Relaxed structures: GaAlP2

In GaAlP2, one Al atom in 8 (site 2 of 4) was replaced by Mg, Ni or In. All runs used one cell of 32 atoms, in which the atoms and the lattice relaxed.

GaAlP2 (C2), relaxed in r2SCAN:
{"group": "C2", "cell": {"a": 7.734, "b": 21.844, "c": 5.468, "beta": 134.99}, "sites": [["Al", "2a", 0, 0.0001, 0], ["Al", "2a", 0, 0.2499, 0], ["Al", "2a", 0, 0.7498, 0], ["Al", "2b", 0, 0.3751, 0.5], ["Ga", "2a", 0, 0.5002, 0], ["Ga", "2b", 0, 0.1248, 0.5], ["Ga", "2b", 0, 0.625, 0.5], ["Ga", "2b", 0, 0.8752, 0.5], ["P", "4c", 0.2495, 0.1874, 0.4996], ["P", "4c", 0.2497, 0.8125, 0.9998], ["P", "4c", 0.2497, 0.5625, 0.9995], ["P", "4c", 0.2498, 0.4377, 0.4997]]}

GaAlP2 (C2), relaxed in PBEsol:
{"group": "C2", "cell": {"a": 7.721, "b": 21.794, "c": 5.459, "beta": 134.99}, "sites": [["Al", "2a", 0, 0.0001, 0], ["Al", "2a", 0, 0.25, 0], ["Al", "2a", 0, 0.7497, 0], ["Al", "2b", 0, 0.3751, 0.5], ["Ga", "2a", 0, 0.5003, 0], ["Ga", "2b", 0, 0.1247, 0.5], ["Ga", "2b", 0, 0.625, 0.5], ["Ga", "2b", 0, 0.8752, 0.5], ["P", "4c", 0.2492, 0.8125, 0.9992], ["P", "4c", 0.2493, 0.1872, 0.4994], ["P", "4c", 0.2493, 0.5626, 0.9992], ["P", "4c", 0.2498, 0.4377, 0.4991]]}

GaAlP2 (C2), relaxed in r2SCAN+rVV10:
{"group": "C2", "cell": {"a": 7.717, "b": 21.795, "c": 5.456, "beta": 134.99}, "sites": [["Al", "2a", 0, 0.0001, 0], ["Al", "2a", 0, 0.2499, 0], ["Al", "2a", 0, 0.7497, 0], ["Al", "2b", 0, 0.3751, 0.5], ["Ga", "2a", 0, 0.5003, 0], ["Ga", "2b", 0, 0.1247, 0.5], ["Ga", "2b", 0, 0.625, 0.5], ["Ga", "2b", 0, 0.8752, 0.5], ["P", "4c", 0.2494, 0.1873, 0.4995], ["P", "4c", 0.2495, 0.8125, 0.9996], ["P", "4c", 0.2496, 0.5625, 0.9994], ["P", "4c", 0.2498, 0.4377, 0.4995]]}

Mg substituting for Al (site 2 of 4) in GaAlP2 (C2), 1 in 8, spin-polarized, relaxed in r2SCAN:
32
Lattice="0.0025 0 -7.7275 7.7389 0 -0.0025 -0.0012 -11.0371 3.8637" pbc="T T T"
Al 0.009 -0.015 -7.705
Ga 3.866 -0.018 -7.7
Ga 1.937 -2.813 -5.796
Ga 5.806 -2.766 -5.797
P 0.028 -1.428 -5.797
P 3.845 -1.428 -5.795
P 1.937 -9.66 -3.866
Al 0.018 -5.5 -3.856
Al 3.853 -5.505 -3.856
P 5.803 -4.135 -3.859
Ga 0.007 -0.018 -3.892
Al 3.864 -0.015 -3.887
P 5.802 -9.747 -3.785
P 1.938 -4.111 -3.823
Al 1.935 -8.28 -1.932
Ga 5.805 -8.285 -1.934
P 3.873 -6.902 -1.93
P 7.736 -6.902 -1.937
Ga 1.935 -2.709 -1.932
Ga 5.805 -2.747 -1.934
P 3.878 -1.361 -1.929
P 7.732 -1.361 -1.938
P 5.808 -9.747 -0.082
P 1.933 -9.66 0.001
Al 0.018 -5.505 -0.009
Al 3.852 -5.5 -0.009
P 1.933 -4.111 -0.042
P 5.806 -4.135 -0.009
Ga 1.934 -8.264 1.931
Mg 5.804 -8.268 1.93
P 0.076 -6.811 1.933
P 3.792 -6.811 1.93

Mg substituting for Al (site 2 of 4) in GaAlP2 (C2), 1 in 8, spin-polarized, relaxed in PBEsol:
32
Lattice="0.0035 0 -7.7093 7.7225 0 -0.0035 -0.0017 -11.0155 3.8547" pbc="T T T"
Al 0.01 -0.015 -7.685
Ga 3.858 -0.019 -7.68
Ga 1.933 -2.814 -5.783
Ga 5.795 -2.758 -5.785
P 0.031 -1.43 -5.782
P 3.835 -1.43 -5.783
P 1.936 -9.642 -3.859
P 5.791 -4.125 -3.851
Ga 0.009 -0.019 -3.886
Al 3.857 -0.015 -3.881
P 5.787 -9.727 -3.777
Al 0.019 -5.488 -3.845
Al 3.845 -5.494 -3.845
P 1.934 -4.1 -3.809
Al 1.932 -8.264 -1.928
Ga 5.793 -8.271 -1.93
P 3.869 -6.892 -1.925
P 7.717 -6.892 -1.935
Ga 1.932 -2.695 -1.928
Ga 5.793 -2.74 -1.93
P 3.872 -1.357 -1.923
P 7.714 -1.357 -1.937
P 5.798 -9.727 -0.082
P 1.927 -9.642 0.003
Al 0.018 -5.494 -0.012
Al 3.844 -5.488 -0.011
P 1.929 -4.1 -0.047
P 5.795 -4.125 -0.009
Mg 5.791 -8.252 1.925
Ga 1.93 -8.249 1.926
P 0.077 -6.8 1.929
P 3.782 -6.8 1.924

Mg substituting for Al (site 2 of 4) in GaAlP2 (C2), 1 in 8, spin-polarized, relaxed in r2SCAN+rVV10:
32
Lattice="0.003 0 -7.7069 7.7227 0 -0.003 -0.0015 -11.0133 3.8535" pbc="T T T"
Al 0.01 -0.015 -7.685
Ga 3.857 -0.019 -7.679
Ga 1.933 -2.809 -5.781
Ga 5.794 -2.758 -5.782
P 0.029 -1.427 -5.782
P 3.836 -1.427 -5.78
P 1.934 -9.639 -3.856
Ga 0.009 -0.019 -3.882
Al 3.856 -0.015 -3.877
P 5.788 -9.727 -3.775
Al 0.018 -5.488 -3.846
Al 3.846 -5.492 -3.846
P 1.934 -4.101 -3.811
P 5.791 -4.125 -3.849
Al 1.931 -8.262 -1.927
Ga 5.793 -8.265 -1.929
P 3.866 -6.888 -1.925
P 7.719 -6.888 -1.933
Ga 1.931 -2.7 -1.927
Ga 5.793 -2.74 -1.929
P 3.87 -1.358 -1.923
P 7.715 -1.358 -1.935
P 5.797 -9.727 -0.083
P 1.928 -9.639 0.001
Al 0.017 -5.492 -0.009
Al 3.845 -5.488 -0.009
P 1.929 -4.101 -0.044
P 5.794 -4.125 -0.009
Mg 5.791 -8.25 1.924
Ga 1.93 -8.246 1.926
P 0.075 -6.799 1.928
P 3.785 -6.799 1.924

Ni substituting for Al (site 2 of 4) in GaAlP2 (C2), 1 in 8, relaxed in r2SCAN:
32
Lattice="-0.0007 0 -7.7286 7.7283 0 0.0007 0.0004 -10.7781 3.8643" pbc="T T T"
Ga 1.932 -2.653 -5.796
Ga 5.796 -2.688 -5.796
P 3.887 -1.305 -5.794
P 7.704 -1.305 -5.797
P 1.935 -9.436 -3.864
P 5.791 -9.301 -3.945
Al 3.874 -5.435 -3.896
Al 7.718 -5.432 -3.896
P 1.934 -4.059 -3.893
P 5.795 -4.059 -3.877
Al 1.932 -8.089 -1.932
Ga 5.796 -8.076 -1.932
P 0.006 -6.733 -1.934
P 3.858 -6.733 -1.93
Ga 1.932 -2.713 -1.932
Ga 5.796 -2.715 -1.932
P 3.873 -1.348 -1.929
P 7.719 -1.348 -1.934
Al 3.892 -10.733 0.023
Ga 7.697 -10.737 0.018
P 1.928 -9.436 0
Al 3.874 -5.432 0.033
Al 7.718 -5.435 0.033
P 1.93 -4.059 0.029
P 5.798 -4.059 0.014
P 5.801 -9.301 0.081
Ga 1.932 -8.097 1.932
Ni 5.796 -8.084 1.933
P 3.936 -6.868 1.931
P 7.657 -6.868 1.934
Ga 3.896 -10.737 3.848
Al 7.701 -10.733 3.843

Ni substituting for Al (site 2 of 4) in GaAlP2 (C2), 1 in 8, relaxed in PBEsol:
32
Lattice="-0.0004 0 -7.7115 7.7097 0 0.0004 0.0002 -10.7477 3.8557" pbc="T T T"
Ga 5.782 -2.678 -5.783
Ga 1.927 -2.641 -5.783
P 3.879 -1.298 -5.783
P 7.685 -1.298 -5.784
P 5.774 -9.264 -3.953
P 1.933 -9.409 -3.86
Al 3.865 -5.424 -3.893
Al 7.7 -5.419 -3.894
P 1.93 -4.045 -3.886
P 5.78 -4.047 -3.87
Al 1.927 -8.067 -1.928
Ga 5.782 -8.064 -1.928
P 0.002 -6.717 -1.931
P 3.853 -6.717 -1.924
Ga 1.927 -2.707 -1.928
Ga 5.782 -2.709 -1.928
P 3.864 -1.345 -1.923
P 7.701 -1.345 -1.932
Al 3.888 -10.698 0.024
Ga 7.674 -10.705 0.018
P 1.922 -9.409 0.004
Al 3.864 -5.419 0.038
Al 7.7 -5.424 0.037
P 1.925 -4.045 0.031
P 5.784 -4.047 0.015
P 5.791 -9.264 0.098
Ga 1.928 -8.065 1.928
Ni 5.782 -8.063 1.928
P 3.943 -6.862 1.926
P 7.621 -6.862 1.93
Ga 3.891 -10.705 3.838
Al 7.677 -10.698 3.832

Ni substituting for Al (site 2 of 4) in GaAlP2 (C2), 1 in 8, relaxed in r2SCAN+rVV10:
32
Lattice="-0.0007 0 -7.711 7.7107 0 0.0007 0.0004 -10.7502 3.8555" pbc="T T T"
Ga 5.782 -2.68 -5.783
Ga 1.927 -2.643 -5.783
P 3.879 -1.3 -5.782
P 7.686 -1.3 -5.784
P 1.932 -9.413 -3.856
P 5.777 -9.276 -3.937
Al 3.865 -5.422 -3.888
Al 7.701 -5.417 -3.889
P 1.929 -4.046 -3.885
P 5.781 -4.048 -3.869
Al 1.927 -8.069 -1.928
Ga 5.783 -8.056 -1.927
P 0.005 -6.716 -1.93
P 3.85 -6.716 -1.925
Ga 1.927 -2.706 -1.928
Ga 5.783 -2.709 -1.927
P 3.864 -1.345 -1.924
P 7.701 -1.345 -1.93
Al 3.884 -10.705 0.023
Ga 7.678 -10.709 0.018
P 1.923 -9.413 0.001
Al 3.864 -5.417 0.034
Al 7.701 -5.422 0.034
P 1.926 -4.046 0.03
P 5.785 -4.048 0.015
P 5.788 -9.276 0.083
Ga 1.928 -8.076 1.928
Ni 5.783 -8.064 1.928
P 3.929 -6.853 1.927
P 7.638 -6.853 1.93
Ga 3.889 -10.709 3.838
Al 7.682 -10.705 3.833

In substituting for Al (site 2 of 4) in GaAlP2 (C2), 1 in 8, relaxed in r2SCAN:
32
Lattice="0.0012 0 -7.7732 7.7722 0 -0.0012 -0.0006 -10.9671 3.8866" pbc="T T T"
Al 0.018 -0.025 -7.756
Ga 3.87 -0.028 -7.752
Ga 1.944 -2.781 -5.83
Ga 5.83 -2.746 -5.831
P 0.022 -1.408 -5.831
P 3.866 -1.408 -5.829
P 1.945 -9.598 -3.887
Al 0.014 -5.456 -3.863
Al 3.873 -5.459 -3.863
P 1.945 -4.089 -3.853
P 5.828 -4.11 -3.884
Ga 0.018 -0.028 -3.908
Al 3.87 -0.025 -3.905
P 5.829 -9.684 -3.792
Al 1.943 -8.227 -1.944
Ga 5.829 -8.236 -1.944
P 3.89 -6.86 -1.942
P 7.769 -6.86 -1.947
Ga 1.943 -2.697 -1.944
Ga 5.829 -2.734 -1.944
P 3.894 -1.356 -1.941
P 7.765 -1.356 -1.947
P 5.83 -9.684 -0.097
P 1.942 -9.598 0
Al 0.014 -5.459 -0.024
Al 3.873 -5.456 -0.024
P 1.942 -4.089 -0.034
P 5.831 -4.11 -0.005
Ga 1.943 -8.222 1.943
In 5.829 -8.224 1.942
P 0.096 -6.761 1.944
P 3.789 -6.761 1.942

In substituting for Al (site 2 of 4) in GaAlP2 (C2), 1 in 8, relaxed in PBEsol:
32
Lattice="0.0016 0 -7.7581 7.7572 0 -0.0016 -0.0008 -10.9384 3.8791" pbc="T T T"
Al 0.019 -0.025 -7.741
Ga 3.863 -0.028 -7.737
Ga 1.94 -2.777 -5.819
Ga 5.819 -2.736 -5.82
P 0.023 -1.406 -5.818
P 3.858 -1.406 -5.819
P 1.944 -9.574 -3.882
Al 0.013 -5.441 -3.855
Al 3.866 -5.446 -3.855
P 5.816 -4.096 -3.878
Ga 0.018 -0.028 -3.901
Al 3.862 -0.025 -3.897
P 5.816 -9.657 -3.786
P 1.942 -4.076 -3.844
Al 1.94 -8.206 -1.94
Ga 5.818 -8.215 -1.941
P 3.886 -6.845 -1.937
P 7.751 -6.845 -1.944
Ga 1.94 -2.686 -1.94
Ga 5.818 -2.728 -1.941
P 3.889 -1.353 -1.936
P 7.748 -1.353 -1.946
P 5.821 -9.657 -0.096
P 1.936 -9.574 0.002
Al 0.013 -5.446 -0.025
Al 3.866 -5.441 -0.025
P 1.937 -4.076 -0.036
P 5.82 -4.096 -0.004
Ga 1.939 -8.203 1.939
In 5.818 -8.202 1.938
P 0.097 -6.746 1.941
P 3.781 -6.746 1.937

In substituting for Al (site 2 of 4) in GaAlP2 (C2), 1 in 8, relaxed in r2SCAN+rVV10:
32
Lattice="0.0014 0 -7.7552 7.7542 0 -0.0014 -0.0007 -10.9405 3.8776" pbc="T T T"
Al 0.019 -0.025 -7.738
Ga 3.861 -0.029 -7.734
Ga 1.94 -2.776 -5.817
Ga 5.817 -2.737 -5.817
P 0.023 -1.406 -5.817
P 3.856 -1.406 -5.816
P 1.941 -9.575 -3.879
Al 0.013 -5.442 -3.854
Al 3.865 -5.446 -3.854
P 5.814 -4.098 -3.875
Ga 0.018 -0.029 -3.899
Al 3.86 -0.025 -3.896
P 5.814 -9.661 -3.783
P 1.941 -4.078 -3.843
Al 1.939 -8.208 -1.939
Ga 5.816 -8.217 -1.94
P 3.882 -6.844 -1.937
P 7.75 -6.844 -1.943
Ga 1.939 -2.689 -1.939
Ga 5.816 -2.727 -1.94
P 3.886 -1.353 -1.936
P 7.746 -1.353 -1.943
P 5.818 -9.661 -0.097
P 1.937 -9.575 0.001
Al 0.013 -5.446 -0.025
Al 3.864 -5.442 -0.024
P 1.937 -4.078 -0.035
P 5.818 -4.098 -0.004
Ga 1.938 -8.204 1.938
In 5.815 -8.205 1.938
P 0.097 -6.745 1.94
P 3.78 -6.745 1.937
